Hg4CdTe5 (Imm2)

This crystal was modelled from Hg4ZnTe5 (Imm2; itself made from HgTe by substitution) by replacing Zn by Cd.

The geometry is from LDA (VASP, 450 eV cutoff) under symmetry constraints. Values from the machine-learned potential MACE-MPA-0+D3(BJ) follow a separate relaxation.

Computing times, on virtual CPUs of a shared server
Method | k-points | One run
LDA (VASP) | 5×5×5 | 3.9 min on 1 CPU
MACE-MPA-0+D3(BJ) | n/a | under 1 s on 1 CPU
One run is the wall time to compute the 10-atom cell from scratch, at fixed geometry with those k-points, plus any analysis of its bands, orbitals and charges, which differs between methods.

The crystal is orthorhombic (Imm2). Its primitive cell in POSCAR format:
Hg4CdTe5
1.0
-4.5737 0 0
0 0 -6.4296
2.2869 -11.4019 -3.2148
Cd Te Hg
1 5 4
Direct
0 0.0001 0
0.9003 0.8498 0.8006
0.2999 0.4507 0.5999
0.7001 0.0505 0.4001
0.0997 0.6504 0.1994
0.5 0.2472 0
0.4002 0.5997 0.8003
0.8002 0.2006 0.6004
0.1998 0.801 0.3996
0.5998 0.4 0.1997

Cd has 4 Te at 2.78 Å; Hg has 4 Te at 2.79 to 2.80 Å.

Property | LDA | MACE-MPA-0+D3(BJ)
Formation energy (eV/atom) | −0.181 | −0.147
Volume per atom (Å³) | 33.53 | 35.30
Bulk modulus (GPa) | n/a | 39

It has no band gap in LDA.

The measured band gap is 0.155 eV at 295 K (quoted by Zhou et al., 2025; on samples of about this composition whose sites are disordered), while LDA gives 0.00 eV.

At 0 K, MACE-MPA-0+D3(BJ) finds no imaginary vibration in a supercell of 40 atoms.